Relaxed structures: Nb2WMoSe8

A uniaxial stress strained Nb2WMoSe8 along [100]. Positive strain is tensile. Indices refer to the conventional cell of the ordered crystal (Pmm2). On the hexagonal axes of the simpler crystal in which Mo and W aren't told apart, [100] is of the type <11-20>. The atoms and the rest of the lattice relaxed, so that the only stress is the imposed one.

Nb2WMoSe8 (Pmm2), relaxed in r2SCAN+D3(BJ) (VASP):
{"group": "Pmm2", "cell": {"a": 3.379, "b": 12.91, "c": 5.853}, "sites": [["Mo", "1b", 0, 0.5, 0.6683], ["Nb", "1a", 0, 0, 0.3329], ["Nb", "1c", 0.5, 0, 0.8324], ["Se", "2g", 0, 0.1307, 0.6664], ["Se", "2g", 0, 0.3737, 0.3333], ["Se", "2h", 0.5, 0.1306, 0.1663], ["Se", "2h", 0.5, 0.3734, 0.8343], ["W", "1d", 0.5, 0.5, 0.1659]]}

Nb2WMoSe8 (Pmm2), relaxed in optB88-vdW (CP2K):
{"group": "Pmm2", "cell": {"a": 3.424, "b": 13.204, "c": 5.93}, "sites": [["Mo", "1b", 0, 0.5, 0.6686], ["Nb", "1a", 0, 0, 0.3326], ["Nb", "1c", 0.5, 0, 0.8325], ["Se", "2g", 0, 0.1301, 0.666], ["Se", "2g", 0, 0.3747, 0.3326], ["Se", "2h", 0.5, 0.1301, 0.166], ["Se", "2h", 0.5, 0.3741, 0.8355], ["W", "1d", 0.5, 0.5, 0.166]]}

Nb2WMoSe8 (Pmm2), +0.75% uniaxial strain along [100], relaxed in r2SCAN+D3(BJ) (VASP):
{"group": "Pmm2", "cell": {"a": 3.405, "b": 12.901, "c": 5.84}, "sites": [["Mo", "1b", 0, 0.5, 0.6677], ["Nb", "1a", 0, 0, 0.3323], ["Nb", "1c", 0.5, 0, 0.834], ["Se", "2g", 0, 0.1303, 0.6675], ["Se", "2g", 0, 0.3738, 0.3321], ["Se", "2h", 0.5, 0.1307, 0.1677], ["Se", "2h", 0.5, 0.3735, 0.8331], ["W", "1d", 0.5, 0.5, 0.1653]]}

Nb2WMoSe8 (Pmm2), +0.75% uniaxial strain along [100], relaxed in rev-vdW-DF2 (VASP):
{"group": "Pmm2", "cell": {"a": 3.4, "b": 12.912, "c": 5.832}, "sites": [["Mo", "1b", 0, 0.5, 0.6681], ["Nb", "1a", 0, 0, 0.3325], ["Nb", "1c", 0.5, 0, 0.8326], ["Se", "2g", 0, 0.1322, 0.667], ["Se", "2g", 0, 0.3721, 0.333], ["Se", "2h", 0.5, 0.1323, 0.1669], ["Se", "2h", 0.5, 0.372, 0.8334], ["W", "1d", 0.5, 0.5, 0.1661]]}

Nb2WMoSe8 (Pmm2), +0.75% uniaxial strain along [100], relaxed in optB88-vdW (CP2K):
{"group": "Pmm2", "cell": {"a": 3.449, "b": 13.188, "c": 5.917}, "sites": [["Mo", "1b", 0, 0.5, 0.6674], ["Nb", "1a", 0, 0, 0.3333], ["Nb", "1c", 0.5, 0, 0.8339], ["Se", "2g", 0, 0.13, 0.6678], ["Se", "2g", 0, 0.3747, 0.3308], ["Se", "2h", 0.5, 0.1301, 0.1679], ["Se", "2h", 0.5, 0.3742, 0.8337], ["W", "1d", 0.5, 0.5, 0.1649]]}

Nb2WMoSe8 (Pmm2), +1.5% uniaxial strain along [100], relaxed in r2SCAN+D3(BJ) (VASP):
{"group": "Pmm2", "cell": {"a": 3.43, "b": 12.888, "c": 5.826}, "sites": [["Mo", "1b", 0, 0.5, 0.6674], ["Nb", "1a", 0, 0, 0.3327], ["Nb", "1c", 0.5, 0, 0.8338], ["Se", "2g", 0, 0.1303, 0.6684], ["Se", "2g", 0, 0.3739, 0.3312], ["Se", "2h", 0.5, 0.1305, 0.1686], ["Se", "2h", 0.5, 0.3736, 0.8323], ["W", "1d", 0.5, 0.5, 0.165]]}

Nb2WMoSe8 (Pmm2), +1.5% uniaxial strain along [100], relaxed in rev-vdW-DF2 (VASP):
{"group": "Pmm2", "cell": {"a": 3.425, "b": 12.904, "c": 5.819}, "sites": [["Mo", "1b", 0, 0.5, 0.6681], ["Nb", "1a", 0, 0, 0.3324], ["Nb", "1c", 0.5, 0, 0.8325], ["Se", "2g", 0, 0.132, 0.6677], ["Se", "2g", 0, 0.3723, 0.3324], ["Se", "2h", 0.5, 0.1321, 0.1677], ["Se", "2h", 0.5, 0.3721, 0.8327], ["W", "1d", 0.5, 0.5, 0.1661]]}

Nb2WMoSe8 (Pmm2), +1.5% uniaxial strain along [100], relaxed in optB88-vdW (CP2K):
{"group": "Pmm2", "cell": {"a": 3.475, "b": 13.173, "c": 5.903}, "sites": [["Mo", "1b", 0, 0.5, 0.6666], ["Nb", "1a", 0, 0, 0.3342], ["Nb", "1c", 0.5, 0, 0.8342], ["Se", "2g", 0, 0.1299, 0.6693], ["Se", "2g", 0, 0.3748, 0.3294], ["Se", "2h", 0.5, 0.1299, 0.1693], ["Se", "2h", 0.5, 0.3743, 0.8323], ["W", "1d", 0.5, 0.5, 0.1641]]}

Nb2WMoSe8 (Pmm2), +2.25% uniaxial strain along [100], relaxed in r2SCAN+D3(BJ) (VASP):
{"group": "Pmm2", "cell": {"a": 3.455, "b": 12.878, "c": 5.813}, "sites": [["Mo", "1b", 0, 0.5, 0.6666], ["Nb", "1a", 0, 0, 0.3336], ["Nb", "1c", 0.5, 0, 0.8343], ["Se", "2g", 0, 0.1302, 0.6698], ["Se", "2g", 0, 0.374, 0.3298], ["Se", "2h", 0.5, 0.1304, 0.1699], ["Se", "2h", 0.5, 0.3737, 0.831], ["W", "1d", 0.5, 0.5, 0.1644]]}

Nb2WMoSe8 (Pmm2), +2.25% uniaxial strain along [100], relaxed in rev-vdW-DF2 (VASP):
{"group": "Pmm2", "cell": {"a": 3.45, "b": 12.89, "c": 5.806}, "sites": [["Mo", "1b", 0, 0.5, 0.6679], ["Nb", "1a", 0, 0, 0.3325], ["Nb", "1c", 0.5, 0, 0.8326], ["Se", "2g", 0, 0.1319, 0.6687], ["Se", "2g", 0, 0.3724, 0.3315], ["Se", "2h", 0.5, 0.132, 0.1686], ["Se", "2h", 0.5, 0.3722, 0.8319], ["W", "1d", 0.5, 0.5, 0.1659]]}

Nb2WMoSe8 (Pmm2), +2.25% uniaxial strain along [100], relaxed in optB88-vdW (CP2K):
{"group": "Pmm2", "cell": {"a": 3.501, "b": 13.16, "c": 5.889}, "sites": [["Mo", "1b", 0, 0.5, 0.6654], ["Nb", "1a", 0, 0, 0.3352], ["Nb", "1c", 0.5, 0, 0.8351], ["Se", "2g", 0, 0.1298, 0.6712], ["Se", "2g", 0, 0.3749, 0.3276], ["Se", "2h", 0.5, 0.1298, 0.1711], ["Se", "2h", 0.5, 0.3744, 0.8306], ["W", "1d", 0.5, 0.5, 0.1631]]}

Nb2WMoSe8 (Pmm2), +2.25% uniaxial strain along [100], other dimensions held, relaxed in r2SCAN+D3(BJ) (VASP):
{"group": "Pmm2", "cell": {"a": 3.455, "b": 12.91, "c": 5.853}, "sites": [["Mo", "1b", 0, 0.5, 0.6669], ["Nb", "1a", 0, 0, 0.3335], ["Nb", "1c", 0.5, 0, 0.834], ["Se", "2g", 0, 0.1296, 0.6691], ["Se", "2g", 0, 0.3746, 0.3305], ["Se", "2h", 0.5, 0.1297, 0.1691], ["Se", "2h", 0.5, 0.3743, 0.8318], ["W", "1d", 0.5, 0.5, 0.1645]]}

Nb2WMoSe8 (Pmm2), +2.25% uniaxial strain along [100], other dimensions held, relaxed in rev-vdW-DF2 (VASP):
{"group": "Pmm2", "cell": {"a": 3.45, "b": 12.917, "c": 5.845}, "sites": [["Mo", "1b", 0, 0.5, 0.6679], ["Nb", "1a", 0, 0, 0.3326], ["Nb", "1c", 0.5, 0, 0.8327], ["Se", "2g", 0, 0.1314, 0.6682], ["Se", "2g", 0, 0.3729, 0.3318], ["Se", "2h", 0.5, 0.1314, 0.1681], ["Se", "2h", 0.5, 0.3727, 0.8324], ["W", "1d", 0.5, 0.5, 0.1658]]}

Nb2WMoSe8 (Pmm2), +2.25% uniaxial strain along [100], other dimensions held, relaxed in optB88-vdW (CP2K):
{"group": "Pmm2", "cell": {"a": 3.501, "b": 13.203, "c": 5.93}, "sites": [["Mo", "1b", 0, 0.5, 0.6658], ["Nb", "1a", 0, 0, 0.335], ["Nb", "1c", 0.5, 0, 0.835], ["Se", "2g", 0, 0.1291, 0.6703], ["Se", "2g", 0, 0.3756, 0.3283], ["Se", "2h", 0.5, 0.1291, 0.1703], ["Se", "2h", 0.5, 0.375, 0.8315], ["W", "1d", 0.5, 0.5, 0.1633]]}
